Relaxed structures from a DFT study of interstitial Cl in MgO (Fm-3m)

They can include metastable forms and reference structures, such as a clean host or a free molecule. Learned potentials proposed many of the starting structures, and made any amorphous part.

A periodic cell (ClMg39O39, charge -1), relaxed in r2SCAN:
79
Lattice="-6.306 4.204 6.306 -6.306 -6.306 4.204 6.306 4.204 6.306" pbc="T T T"
O -2.152 -2.126 2.144
Mg -2.097 -0.02 2.091
O 0.026 -0.018 2.09
Cl -3.92 1.821 3.925
Mg -4.149 -4.217 4.204
O -4.213 -2.213 4.183
Mg -2.056 -2.152 4.179
Mg -4.198 -0.306 4.215
O -1.999 -0.093 4.186
Mg 0.058 -0.047 4.163
Mg -1.791 2.087 4.198
O 0.119 2.093 4.168
Mg 2.149 2.076 4.183
O -5.239 3.134 5.215
Mg -6.244 -4.237 6.236
O -2.151 -2.133 6.214
O 0.04 0.045 6.206
O -4.181 -4.18 6.342
O -6.281 -2.136 6.281
Mg -4.19 -2.149 6.31
Mg -6.312 -0.058 6.306
O -4.186 -0.039 6.279
Mg -2.073 -0.021 6.271
O -2.043 2.088 6.277
Mg 0.057 2.084 6.302
O 2.126 2.058 6.267
Mg 2.132 4.144 6.251
Mg -2.021 4.202 6.306
O 0.044 4.164 6.284
O 4.202 4.182 6.271
Mg -4.21 2.153 6.42
O -6.56 1.824 6.549
Mg -2.135 -2.081 8.344
Mg -0.018 0.019 8.343
O 2.11 4.105 8.307
O -8.355 -2.14 8.38
Mg -6.253 -2.11 8.383
O -4.181 -2.118 8.387
O -6.273 -0.085 8.431
Mg -8.367 -0.022 8.376
Mg -4.198 -0.005 8.359
O -2.149 0.06 8.363
Mg 2.116 2.044 8.365
Mg -6.329 2.064 8.429
O -4.189 2.102 8.415
Mg -2.077 2.108 8.381
O 0.027 2.075 8.387
Mg -4.146 4.225 8.433
Mg 0.048 4.183 8.41
O -1.997 4.179 8.461
O -4.178 -0.031 10.398
Mg -2.048 -0.033 10.43
O -8.316 0.017 10.473
Mg -6.291 -0.036 10.464
O 0.035 -0.026 10.458
Mg -0.011 2.042 10.486
O -6.251 2.065 10.481
Mg -4.165 2.097 10.456
O -2.08 2.065 10.482
O 0.035 4.148 10.505
O -4.166 4.175 10.481
Mg -2.066 4.164 10.513
O -2.116 6.277 10.49
Mg -0.127 6.324 10.52
O -10.205 -1.889 10.756
Mg -4.197 -0.014 12.306
O -2.001 -0.023 12.498
Mg -6.313 2.095 12.541
Mg -8.393 -0.029 12.568
O -6.277 -0.03 12.565
Mg -2.092 2.046 12.592
O -4.191 2.056 12.553
O -2.147 4.1 12.586
Mg -4.195 4.158 12.567
Mg -2.134 6.255 12.634
Mg -0.019 8.383 12.602
O -6.567 2.347 14.412
Mg -4.215 2.212 14.715
O -4.181 4.2 14.672

A periodic cell (ClMg39O39, charge +1), relaxed in r2SCAN:
79
Lattice="-6.306 4.204 6.306 -6.306 -6.306 4.204 6.306 4.204 6.306" pbc="T T T"
O -2.101 -2.107 2.133
Mg -2.171 -0.035 2.123
O -0.085 -0.015 2.051
Mg -4.19 -4.206 4.062
O -4.218 -2.091 4.191
Mg -2.099 -2.105 4.208
Mg -4.223 0.011 4.197
O -2.128 0.008 4.203
Mg -0.023 -0.004 4.212
O -4.231 2.107 4.216
Mg -2.193 2.113 4.222
O -0.165 2.112 4.343
Mg 2.472 2.115 4.651
Mg -6.77 -4.212 5.941
O -3.865 -4.193 5.974
O -6.397 -2.067 6.245
O -2.083 -2.082 6.304
Mg -4.173 -2.028 6.266
Mg -6.319 0.005 6.293
O -4.219 0.002 6.299
Mg -2.107 0.021 6.293
O -0.007 0.02 6.311
O -6.289 2.103 6.319
Mg -4.214 2.102 6.311
O -2.132 2.114 6.318
Mg -0.031 2.119 6.374
O 2.109 2.117 6.455
Cl -5.087 -4.195 7.178
O -8.432 -2.096 8.395
Mg -6.328 -2.079 8.407
Mg -2.071 -2.063 8.393
Mg -8.395 -0.001 8.404
O -6.303 -0.001 8.385
Mg -4.227 0.011 8.388
O -2.121 0.018 8.376
Mg -0.019 0.011 8.379
Mg -6.302 2.106 8.425
O -4.215 2.114 8.415
Mg -2.112 2.109 8.401
O -0.019 2.11 8.416
Mg 2.09 2.113 8.445
Mg -4.173 4.145 8.38
O -2.088 4.2 8.416
Mg 0.001 4.203 8.407
O 2.075 4.212 8.419
O -4.152 -2.07 8.472
Mg -2.232 0.01 10.391
O -0.03 0.003 10.414
O -10.521 -2.104 10.497
Mg -8.407 -2.091 10.502
O -6.308 -2.095 10.513
O -2.113 -2.094 10.514
O -8.361 0.003 10.466
Mg -6.301 0.011 10.48
O -4.243 0.023 10.492
O -6.304 2.125 10.508
Mg -4.218 2.116 10.526
O -2.12 2.086 10.503
Mg -0.013 2.135 10.477
Mg -2.073 4.178 10.51
O -0.004 4.214 10.503
O -2.003 6.317 10.53
Mg 0.027 6.31 10.52
Mg -4.229 -2.051 10.556
O -4.153 4.192 10.581
Mg -8.257 0.004 12.594
O -6.281 0.011 12.603
Mg -4.257 0.016 12.611
O -2.27 0.006 12.592
Mg -6.303 2.127 12.607
O -4.229 2.114 12.622
Mg -2.167 2.156 12.613
O -2.114 4.243 12.618
Mg -4.221 4.179 12.66
Mg -1.993 6.316 12.734
O -6.307 2.112 14.705
Mg -4.219 2.097 14.71
O -4.209 4.202 14.698
Mg -6.303 2.082 16.781

A periodic cell (ClMg39O39, charge +3), relaxed in r2SCAN:
79
Lattice="-6.306 4.204 6.306 -6.306 -6.306 4.204 6.306 4.204 6.306" pbc="T T T"
O -2.125 -2.148 2.109
Mg -2.228 -0.144 2.11
O -0.013 -0.137 2.105
Mg -4.133 -4.271 4.107
Mg -2.018 -2.14 4.18
Mg 0.034 -0.076 4.22
O -2.094 -0.008 4.203
Mg -4.22 0.063 4.185
O -4.217 2.117 4.211
Mg -2.171 2.121 4.229
O -0.019 2.071 4.154
O -4.164 -2.091 4.253
Mg 2.171 2.044 4.297
Mg -6.757 -4.643 6.306
O -3.971 -4.422 6.303
Cl -5.21 -3.203 6.303
O -1.949 -2.093 6.302
O -6.479 -1.945 6.305
Mg -3.749 -1.663 6.304
O 0.048 0.027 6.289
Mg -6.318 0.09 6.297
O -4.171 0.131 6.301
Mg -1.955 0.122 6.297
O -6.309 2.103 6.305
Mg -4.189 2.132 6.307
O -2.056 2.127 6.297
Mg 0.034 2.118 6.331
O 2.111 2.108 6.301
Mg -6.29 4.135 6.287
O -4.193 4.195 6.315
Mg -2.081 4.199 6.325
O 0.024 4.191 6.301
Mg 2.104 4.2 6.328
O 4.201 4.198 6.324
O -8.413 -2.108 8.404
O -4.163 -2.087 8.362
Mg -2.022 -2.116 8.437
Mg -8.4 -0.018 8.386
O -6.294 -0.012 8.394
O -2.079 -0.014 8.389
Mg 0.02 -0.018 8.386
Mg -4.201 0.054 8.425
Mg -6.303 2.054 8.406
O -4.18 2.083 8.411
Mg -2.081 2.097 8.41
O 0.017 2.071 8.416
Mg 2.09 2.064 8.384
Mg -4.17 4.08 8.415
O -2.064 4.173 8.414
Mg 0.01 4.184 8.409
O 2.074 4.156 8.425
Mg -6.352 -2.062 8.483
Mg -0.044 2.134 10.435
O -8.383 -0.016 10.511
Mg -6.284 -0.012 10.509
O -4.208 -0.028 10.491
Mg -2.165 -0.006 10.476
O -6.276 2.071 10.502
Mg -4.202 2.084 10.51
O -2.104 2.077 10.514
O -4.193 4.194 10.5
Mg -2.088 4.191 10.508
O 0.012 4.194 10.519
O -2.081 6.307 10.505
Mg 0.018 6.301 10.514
O -0.021 -0.038 10.554
Mg -8.265 -0.031 12.615
O -6.269 -0.019 12.615
Mg -4.244 -0.012 12.61
O -2.248 -0.03 12.614
Mg -6.25 2.098 12.611
O -4.22 2.102 12.606
Mg -2.21 2.111 12.607
Mg -4.192 4.197 12.612
O -2.113 4.208 12.604
Mg -2.095 6.288 12.612
O -6.283 2.107 14.729
Mg -4.206 2.092 14.707
O -4.203 4.194 14.713

A periodic cell (ClMg39O39, atomic moments summing to 0.8 μB), relaxed in r2SCAN:
79
Lattice="-6.306 4.204 6.306 -6.306 -6.306 4.204 6.306 4.204 6.306" pbc="T T T"
O -2.129 -2.129 2.133
Mg -2.089 -0.006 2.091
O 0.025 -0.017 2.098
Cl -3.828 1.741 3.84
Mg -4.179 -4.216 4.208
O -4.205 -2.221 4.198
Mg -2.054 -2.151 4.193
Mg -4.236 -0.336 4.236
O -1.996 -0.1 4.202
Mg 0.053 -0.055 4.182
Mg -1.751 2.128 4.23
O 0.133 2.095 4.186
Mg 2.141 2.079 4.187
O -4.978 2.851 4.938
Mg -6.248 -4.245 6.233
O -4.179 -4.195 6.326
Mg -4.192 -2.153 6.326
O -6.28 -2.117 6.288
O -2.118 -2.127 6.265
Mg -6.319 -0.004 6.306
O -4.197 -0.023 6.281
Mg -2.076 -0.018 6.271
O 0.031 0.015 6.261
O -2.062 2.097 6.284
Mg 0.06 2.089 6.319
O 2.124 2.063 6.274
Mg 2.127 4.148 6.254
Mg -2.087 4.203 6.309
O 0.02 4.18 6.277
O 4.204 4.184 6.276
O -6.478 2.002 6.469
Mg -4.177 2.093 6.464
O 2.1 4.103 8.305
O -8.372 -2.124 8.389
Mg -6.252 -2.086 8.384
O -4.186 -2.111 8.387
Mg -2.128 -2.078 8.378
Mg -8.376 -0.004 8.383
O -6.29 -0.035 8.401
Mg -4.194 -0.011 8.371
O -2.129 0.041 8.362
Mg -0.017 0.019 8.371
Mg -6.331 2.093 8.428
O -4.188 2.1 8.425
Mg -2.074 2.102 8.399
O 0.017 2.084 8.397
Mg 2.121 2.055 8.368
Mg -4.18 4.224 8.428
O -2.05 4.188 8.422
Mg 0.032 4.18 8.388
O -4.189 -0.025 10.385
Mg -2.04 -0.043 10.443
O -8.365 -0.01 10.485
Mg -6.316 -0.03 10.456
O 0.033 -0.021 10.463
Mg -0.021 2.041 10.498
O -6.262 2.056 10.503
Mg -4.179 2.103 10.46
O -2.089 2.075 10.487
O -4.176 4.174 10.491
Mg -2.094 4.16 10.503
O 0.017 4.167 10.502
O -2.134 6.277 10.489
Mg -0.181 6.266 10.469
O -10.4 -1.961 10.669
Mg -4.234 0.02 12.271
O -1.994 -0.007 12.501
Mg 0.054 8.332 12.538
Mg -8.41 -0.021 12.573
O -6.29 -0.021 12.58
Mg -6.315 2.103 12.603
O -4.193 2.071 12.575
Mg -2.077 2.058 12.587
O -2.115 4.148 12.592
Mg -4.189 4.186 12.566
Mg -2.127 6.288 12.638
O -6.481 2.268 14.603
Mg -4.169 2.258 14.671
O -4.182 4.217 14.675

A periodic cell (ClMg39O39, charge +2, atomic moments summing to 0.9 μB), relaxed in r2SCAN:
79
Lattice="-6.306 4.204 6.306 -6.306 -6.306 4.204 6.306 4.204 6.306" pbc="T T T"
O -2.083 -2.091 2.138
Mg -2.178 -0.023 2.125
O -0.046 0.037 2.069
Mg -4.192 -4.205 4.067
O -4.213 -2.1 4.201
Mg -2.098 -2.107 4.207
Mg -4.221 0.016 4.196
O -2.122 0.012 4.203
Mg -0.042 -0.03 4.232
O -4.231 2.113 4.215
Mg -2.205 2.116 4.217
O -0.165 2.111 4.346
Mg 2.506 2.109 4.661
Mg -6.785 -4.195 5.906
O -3.92 -4.195 6.025
O -6.358 -2.119 6.265
O -2.092 -2.091 6.299
Mg -4.16 -2.001 6.253
Mg -6.309 0.014 6.293
O -4.218 0.007 6.299
Mg -2.105 0.028 6.292
O -0.005 0.021 6.301
O -6.279 2.113 6.334
Mg -4.208 2.103 6.307
O -2.125 2.117 6.313
Mg -0.027 2.119 6.387
Mg 2.072 4.244 6.365
O 2.115 2.116 6.461
Cl -5.149 -4.196 7.239
O -8.427 -2.096 8.392
Mg -6.35 -2.053 8.429
O -4.175 -2.124 8.435
Mg -2.055 -2.071 8.383
Mg -8.403 0.004 8.407
O -6.307 -0.003 8.382
Mg -4.231 0.019 8.38
O -2.134 0.005 8.368
Mg -0.018 0.008 8.368
Mg -6.294 2.097 8.431
O -4.211 2.109 8.421
Mg -2.106 2.105 8.399
O -0.019 2.109 8.417
Mg -4.158 4.119 8.364
O -2.094 4.209 8.416
Mg 0.001 4.205 8.409
O 2.074 4.21 8.425
Mg 2.095 2.112 8.451
Mg -2.241 0.003 10.378
O -0.03 0.003 10.392
O -10.517 -2.094 10.505
Mg -8.41 -2.091 10.503
O -6.311 -2.099 10.508
O -2.114 -2.094 10.511
O -8.379 0.003 10.479
Mg -6.31 0.011 10.488
O -4.248 0.006 10.475
O -6.301 2.124 10.507
Mg -4.219 2.105 10.518
O -2.119 2.089 10.512
Mg -0.005 2.131 10.463
O -4.17 4.239 10.547
Mg -2.055 4.18 10.505
O 0.003 4.204 10.513
O -1.981 6.316 10.527
Mg 0.036 6.311 10.52
Mg -8.267 0.004 12.594
O -6.285 0.008 12.601
Mg -4.266 0.014 12.608
O -2.28 0.007 12.59
Mg -6.301 2.12 12.608
O -4.229 2.124 12.605
Mg -2.176 2.151 12.613
O -2.106 4.235 12.607
Mg -4.221 4.187 12.666
Mg -1.981 6.32 12.741
O -6.3 2.113 14.698
Mg -4.218 2.102 14.707
O -4.204 4.205 14.696
Mg -6.296 2.088 16.766

A periodic cell (ClMg39O39, charge +1), relaxed in r2SCAN:
79
Lattice="-6.306 4.204 6.306 -6.306 -6.306 4.204 6.306 4.204 6.306" pbc="T T T"
Mg -2.091 -0.034 2.117
O 0.015 -0.026 2.106
O -2.021 -2.125 2.189
Mg 2.087 2.095 4.016
O -0.091 2.076 4.126
O -2.107 -0.024 4.231
Mg -0.012 0 4.21
O -4.185 2.081 4.214
Mg -2.12 2.081 4.181
Mg -4.184 -4.242 4.257
O -4.205 -2.1 4.34
Mg -2.06 -2.112 4.264
Mg -4.191 0.03 4.275
O 1.557 2.616 5.783
Mg -6.334 -4.229 6.298
O -4.196 -4.234 6.289
O -6.296 -2.132 6.328
Mg -4.193 -2.089 6.334
O -2.079 -2.124 6.337
Mg -6.26 -0.052 6.341
O -4.186 0.007 6.323
Mg -2.108 -0.032 6.334
O 0.02 -0.008 6.327
O -6.178 2.093 6.317
Mg -4.174 2.092 6.336
O -2.148 2.087 6.331
Mg -0.218 2.106 6.309
O -4.186 4.184 6.339
O 4.213 4.171 6.31
Cl 2.487 1.735 6.696
O -4.188 -2.024 8.345
O -8.418 -2.126 8.426
Mg -6.317 -2.107 8.423
Mg -2.102 -2.102 8.416
Mg -8.387 -0.021 8.438
O -6.288 0.005 8.428
Mg -4.192 0.014 8.393
O -2.076 -0.001 8.429
Mg 0.021 -0.014 8.43
O -4.18 2.09 8.443
O 0.019 2.1 8.429
Mg -4.195 4.163 8.419
O -2.109 4.187 8.45
Mg -0.02 4.203 8.413
O 2.097 4.171 8.42
Mg -6.255 2.088 8.467
Mg -2.103 2.093 8.452
Mg 2.035 2.156 8.784
Mg -12.552 -2.075 10.528
Mg -8.43 -2.078 10.531
O -6.402 -2.024 10.535
Mg -4.22 -1.909 10.5
O -8.413 0.015 10.543
Mg -6.329 0.009 10.524
O -4.192 0.026 10.514
Mg -2.076 -0.008 10.518
O 0.012 -0.003 10.526
Mg -4.19 2.054 10.502
O -2.099 2.086 10.539
Mg -2.089 4.188 10.549
O 0.018 4.191 10.532
O -2.093 6.293 10.542
Mg 0.061 6.283 10.487
O -6.277 2.097 10.559
Mg -0.037 2.095 10.583
O -4.202 4.193 10.553
Mg -8.389 -0.025 12.621
O -6.301 -0.021 12.635
Mg -4.194 -0.036 12.63
O -2.116 -0.039 12.594
Mg -6.331 2.043 12.644
O -4.199 1.977 12.636
Mg -2.063 2.048 12.647
Mg -4.258 3.849 12.582
O -2.026 4.127 12.641
Mg -1.735 6.35 12.557
O -6.292 2.075 14.737
Mg -4.185 2.053 14.773
O -4.19 4.128 14.803

A periodic cell (ClMg39O39, charge +1), relaxed in r2SCAN:
79
Lattice="-6.306 4.204 6.306 -6.306 -6.306 4.204 6.306 4.204 6.306" pbc="T T T"
O -2.197 -2.136 2.02
O 0.021 0.01 2.029
Mg -2.117 -0.01 2.095
Mg -4.281 -4.252 4.184
O -4.39 -2.095 4.197
O -2.182 0.017 4.219
Mg -4.285 0.051 4.163
Mg 0.041 0.117 4.243
O -4.219 2.114 4.157
Mg -2.116 2.11 4.167
O -0.015 2.11 4.181
Mg 2.099 2.113 4.188
Mg -2.572 -2.067 4.441
O -6.314 2.1 6.131
Mg -6.342 -0.04 6.239
Mg -4.139 2.1 6.184
Mg -6.331 -4.206 6.27
O -4.235 -4.18 6.288
O -6.353 -2.114 6.296
O -2.147 -2.09 6.332
O -4.231 0.001 6.275
Mg -2.116 0.026 6.311
O -0.027 0.05 6.337
O -2.113 2.109 6.275
Mg -0.021 2.116 6.297
O 2.078 2.101 6.283
O -4.233 4.174 6.285
O -0.018 4.184 6.295
Mg 2.099 4.184 6.3
O 4.187 4.192 6.292
Mg -4.33 -2.101 6.378
Mg -6.057 2.129 7.948
O -6.29 -0.039 8.317
O -8.409 -2.097 8.416
Mg -6.336 -2.116 8.393
O -4.23 -2.106 8.412
Mg -2.138 -2.097 8.411
Mg -8.436 -0.009 8.39
Mg -4.21 -0.017 8.394
O -2.13 0.001 8.399
Mg -0.027 0.03 8.403
O -4.169 2.102 8.375
Mg -2.097 2.107 8.37
O -0.036 2.112 8.384
Mg 2.026 2.095 8.367
Mg -4.196 4.234 8.393
O -2.116 4.203 8.387
Mg -0.027 4.192 8.4
O 2.075 4.201 8.387
Cl -6.981 2.059 9.836
Mg -0.026 -2.061 10.446
Mg -8.444 -2.106 10.499
Mg -6.307 -0.15 10.51
O -8.516 -0.035 10.528
O -4.225 0.002 10.49
Mg -2.11 -0.021 10.499
O -0.039 -0.003 10.484
Mg -4.012 2.107 10.504
O -2.075 2.101 10.492
Mg -0.064 2.098 10.488
Mg -2.107 4.234 10.487
O -0.039 4.215 10.472
O -4.168 4.252 10.482
O -2.119 6.328 10.473
Mg -0.024 6.308 10.451
O -5.837 2.31 10.969
Mg -2.143 6.297 12.542
Mg -8.438 -0.012 12.602
O -6.331 0.015 12.577
Mg -4.207 0.021 12.59
O -2.109 -0.015 12.591
Mg -2.101 2.104 12.63
Mg -4.207 4.199 12.607
O -2.11 4.212 12.586
O -4.138 2.111 12.67
Mg -6.317 2.12 12.792
O -6.328 2.121 14.73
Mg -4.193 2.115 14.71
O -4.237 4.211 14.712

A periodic cell (ClMg39O39, atomic moments summing to 0.9 μB), relaxed in r2SCAN:
79
Lattice="-6.306 4.204 6.306 -6.306 -6.306 4.204 6.306 4.204 6.306" pbc="T T T"
O -0.08 -0.058 2.014
Mg -2.08 -0.017 2.132
O -2.075 -2.118 2.165
Mg -4.184 -4.203 4.246
O -4.151 -2.097 4.217
Mg -4.136 -0.028 4.221
O -2.083 -0.021 4.246
Mg -0.086 -0.02 4.22
Mg 2.129 2.188 4.234
Mg -2.063 -2.104 4.269
O -4.161 2.037 4.284
Mg -2.084 2.099 4.261
O -0.084 2.202 4.268
O -4.133 -4.112 6.234
O -6.235 -2.111 6.345
Mg -4.135 -2.125 6.321
O -2.04 -2.115 6.345
O -0.002 -0.024 6.349
O -6.234 2.081 6.331
Mg 0.021 2.105 6.32
O 2.139 2.096 6.34
Mg -6.26 4.19 6.321
O -4.151 4.181 6.321
Mg 2.117 4.202 6.337
Mg -6.22 -4.266 6.384
Mg -6.006 -0.025 6.355
O -4.085 -0.027 6.356
Mg -2.05 -0.019 6.357
Mg -4.133 2.087 6.351
O -2.065 2.078 6.367
Mg -2.047 4.161 6.362
O 0.042 4.199 6.355
Mg -4.183 4.178 8.32
Mg -6.298 -2.095 8.432
O -4.157 -2.097 8.439
Mg -2.051 -2.104 8.412
O -2.057 -0.041 8.437
Mg -6.27 2.091 8.441
O -4.154 2.073 8.448
O 0.062 2.075 8.425
Mg 2.144 2.089 8.441
O -2.055 4.164 8.412
Mg 0.064 4.162 8.427
O 2.144 4.176 8.436
O -8.39 -2.098 8.486
O -6.214 -0.011 8.502
Mg -4.132 -0.024 8.481
Mg 0.015 -0.022 8.475
Mg -2.044 2.042 8.459
Mg -8.359 -0.017 8.699
O -4.676 4.673 10.036
Mg -1.959 4.167 10.368
O -2.092 -2.093 10.51
Mg -2.027 -0.064 10.543
O 0.068 -0.053 10.542
O -1.922 1.925 10.51
Mg -4.175 1.975 10.547
O 0.079 4.171 10.545
O -2.057 6.292 10.544
O -8.353 -0.015 10.613
Mg -6.246 -0.025 10.586
O -4.158 -0.046 10.57
Mg 0.071 2.044 10.559
O -6.271 2.076 10.562
Mg 0.052 6.279 10.554
O -3.574 3.63 11.148
Mg -2.112 1.89 12.597
Mg -2.068 6.476 12.636
O -6.284 -0.059 12.667
Mg -4.184 -0.067 12.69
O -2.072 -0.077 12.66
Mg -8.387 -0.011 12.65
Mg -6.256 2.043 12.668
O -4.21 1.92 12.79
Mg -4.352 4.187 12.751
Cl -1.914 4.207 12.792
O -6.278 2.075 14.767
Mg -4.163 2.057 14.775
O -4.173 4.191 14.78

A periodic cell (ClMg39O39, atomic moments summing to 0.9 μB), relaxed in r2SCAN:
79
Lattice="-6.306 4.204 6.306 -6.306 -6.306 4.204 6.306 4.204 6.306" pbc="T T T"
O -2.027 -2.084 2.042
Mg -1.842 -0.003 2.04
O 0.099 0.023 2.063
Mg 2.086 2.146 4.137
Mg -4.092 -4.255 4.197
O -3.965 -2.284 4.161
Mg -1.993 -2.142 4.16
O -1.966 0.034 4.154
Mg 0.058 0.024 4.185
O 0.045 2.131 4.168
O -4.116 2.157 4.163
Mg -2.007 2.162 4.166
Mg -3.892 0.096 4.38
Mg -6.274 0.029 6.056
Mg -4.165 -2.082 6.208
Mg -6.243 -4.183 6.281
O -4.176 -4.206 6.264
O -6.284 -2.128 6.271
O -2.033 -2.045 6.256
Mg -1.997 0.035 6.318
O 0.052 0.028 6.278
O -4.077 0.065 6.324
O -2.043 2.123 6.267
O 2.128 2.116 6.284
O -6.223 2.188 6.284
Mg -4.143 2.153 6.295
Mg 0.056 2.153 6.301
Mg -6.279 -2.049 8.328
O -4.208 -2.031 8.29
Mg -2.083 -2.035 8.338
O -6.257 0.025 8.339
Mg -4.186 0.042 8.336
Mg -6.245 2.083 8.341
Cl 2.159 4.234 8.323
O -8.353 -2.082 8.365
Mg -8.316 0.011 8.357
O -2.058 0.02 8.391
Mg 0.038 0 8.373
Mg 2.159 1.916 8.432
O -4.159 2.125 8.376
Mg -2.076 2.097 8.371
O 0.018 2.058 8.37
Mg -4.176 4.22 8.35
O -2.142 4.193 8.36
Mg -0.172 4.212 8.676
Mg -4.169 -2.1 10.241
Mg -4.197 2.105 10.442
Mg -12.549 -2.076 10.463
O -10.446 -2.092 10.462
Mg -8.322 -2.092 10.484
O -6.245 -2.092 10.457
O -2.053 -2.069 10.463
O -8.302 -0.037 10.483
Mg -6.25 -0.026 10.493
O -4.162 0.022 10.458
Mg -2.088 -0.007 10.478
O 0.041 -0.048 10.481
Mg 0.012 1.909 10.48
O -6.25 2.115 10.457
O -2.086 2.103 10.477
O 0.743 3.594 10.469
O -4.245 4.215 10.476
Mg -2.321 4.172 10.508
O -0.646 4.88 10.518
O -2.26 6.517 10.468
Mg 0.108 6.542 10.471
Mg -6.274 2.155 12.549
Mg -2.05 6.315 12.51
Mg -8.368 0.036 12.63
O -2.056 0.018 12.573
O -6.235 0.081 12.571
Mg -4.156 0.23 12.568
Mg -2.039 2.146 12.574
O -4.16 2.176 12.564
Mg -4.186 4.234 12.596
O -2.128 4.208 12.61
O -6.244 2.183 14.664
Mg -4.112 2.154 14.692
O -4.153 4.165 14.688

A periodic cell (ClMg39O39, charge +1), relaxed in r2SCAN:
79
Lattice="-6.306 4.204 6.306 -6.306 -6.306 4.204 6.306 4.204 6.306" pbc="T T T"
O -2.04 -2.084 2.056
Mg -1.852 0.015 2.055
O 0.096 0.02 2.054
Mg 2.133 2.124 4.146
Mg -4.132 -4.222 4.195
O -4.075 -2.17 4.175
Mg -2.03 -2.11 4.163
O -2.003 0.023 4.169
Mg 0.066 0.024 4.185
O -4.155 2.122 4.169
Mg -2.035 2.134 4.159
O 0.052 2.106 4.178
Mg -3.963 0.019 4.434
Mg -6.236 -4.182 6.288
O -4.162 -4.192 6.269
O -6.253 -2.145 6.337
Mg -4.152 -2.105 6.28
O -2.048 -2.06 6.262
Mg -2.003 0.027 6.331
O 0.057 0.026 6.285
O -6.253 2.114 6.256
Mg -4.153 2.136 6.29
O -2.046 2.12 6.264
Mg 0.052 2.107 6.264
O 2.146 2.12 6.28
Mg -6.254 0.015 6.409
O -4.07 0.029 6.383
Mg -0.221 4.23 8.186
O -4.165 -2.073 8.337
Mg -2.058 -2.065 8.35
Mg -4.174 4.226 8.345
O -2.169 4.226 8.284
O -8.367 -2.084 8.356
Mg -6.272 -2.105 8.369
Mg -8.347 0.005 8.375
O -6.253 0.021 8.397
Mg -4.132 0.036 8.388
O -2.035 0.022 8.405
Mg 0.037 -0.003 8.377
Mg 2.164 1.91 8.392
Mg -6.239 2.118 8.374
O -4.161 2.123 8.378
Mg -2.076 2.114 8.378
O 0.04 2.118 8.381
Cl 2.099 4.226 8.422
O -0.37 4.628 10.054
Mg -4.144 -2.09 10.279
O -10.481 -2.092 10.445
Mg -8.412 -2.091 10.417
O -6.26 -2.09 10.431
Mg -4.164 2.139 10.45
O -2.052 -2.081 10.48
O -8.349 -0.003 10.454
Mg -6.258 0.042 10.455
O -4.149 0.023 10.473
Mg -2.058 0.013 10.486
O 0.053 -0.011 10.479
Mg 0.063 1.987 10.483
O -6.252 2.143 10.453
O -2.048 2.14 10.475
O -4.187 4.23 10.475
Mg -2.205 4.245 10.477
O -2.13 6.403 10.465
Mg 0.039 6.461 10.452
O 0.476 3.822 10.879
O -6.268 0.107 12.494
Mg -6.28 2.157 12.544
O -2.056 0.014 12.573
Mg -8.385 0.054 12.567
Mg -4.168 0.237 12.565
Mg -2.018 2.142 12.566
O -4.149 2.181 12.562
Mg -4.16 4.224 12.573
O -2.042 4.232 12.569
Mg -2.052 6.327 12.557
O -6.259 2.145 14.663
Mg -4.15 2.134 14.678
O -4.153 4.172 14.677
Mg -6.243 2.124 16.76

A periodic cell (ClMg39O39, charge +2, atomic moments summing to 0.9 μB), relaxed in r2SCAN:
79
Lattice="-6.306 4.204 6.306 -6.306 -6.306 4.204 6.306 4.204 6.306" pbc="T T T"
O -2.042 -2.085 2.062
Mg -1.852 0.013 2.055
O 0.095 0.012 2.057
Mg 2.123 2.116 4.146
Mg -4.14 -4.231 4.192
O -4.105 -2.132 4.18
Mg -2.019 -2.098 4.163
O -1.997 0.024 4.171
Mg 0.065 0.025 4.186
O -4.159 2.122 4.172
Mg -2.03 2.141 4.158
O 0.051 2.123 4.165
Mg -3.939 0.052 4.437
Mg -6.239 -4.193 6.286
O -4.166 -4.186 6.266
O -6.252 -2.114 6.304
Mg -4.143 -2.102 6.291
O -2.047 -2.062 6.263
Mg -2.001 0.033 6.331
O 0.056 0.031 6.283
O -6.246 2.108 6.251
Mg -4.144 2.145 6.3
O -2.046 2.124 6.264
Mg 0.049 2.107 6.258
O 2.149 2.118 6.273
Mg -6.244 0.031 6.429
O -4.09 0.031 6.372
Mg -0.224 4.215 8.176
O -4.154 -2.086 8.336
Mg -4.176 4.221 8.348
O -2.159 4.226 8.306
O -8.362 -2.079 8.351
Mg -6.274 -2.094 8.372
Mg -2.051 -2.059 8.352
Mg -8.348 0.008 8.377
O -6.253 0.016 8.402
Mg -4.134 0.038 8.389
O -2.041 0.02 8.402
Mg 0.036 -0.002 8.368
Mg 2.163 1.916 8.374
Mg -6.236 2.115 8.381
O -4.163 2.122 8.38
Mg -2.088 2.105 8.37
O 0.034 2.128 8.384
Cl 2.096 4.226 8.428
O -0.33 4.666 10.11
Mg -4.142 -2.096 10.281
O -10.478 -2.09 10.448
Mg -8.415 -2.091 10.416
O -6.265 -2.088 10.43
Mg -4.169 2.132 10.448
Mg -12.549 -2.081 10.461
O -2.051 -2.091 10.475
O -8.36 0.013 10.463
Mg -6.254 0.033 10.45
O -4.152 0.016 10.478
Mg -2.068 -0.001 10.484
O 0.052 -0.028 10.48
Mg 0.02 1.927 10.453
O -6.251 2.128 10.469
O -2.045 2.141 10.471
O -4.194 4.23 10.474
Mg -2.228 4.223 10.464
O -2.098 6.366 10.462
Mg 0.07 6.515 10.477
O 0.455 3.768 10.826
O -6.272 0.071 12.524
Mg -6.277 2.167 12.548
O -2.049 0.019 12.571
Mg -8.396 0.054 12.56
Mg -4.148 0.233 12.564
Mg -2.032 2.148 12.565
O -4.154 2.176 12.563
Mg -4.163 4.221 12.569
O -2.029 4.233 12.554
Mg -2.049 6.325 12.569
Mg -4.14 2.147 14.678
O -6.256 2.161 14.66
O -4.153 4.182 14.681
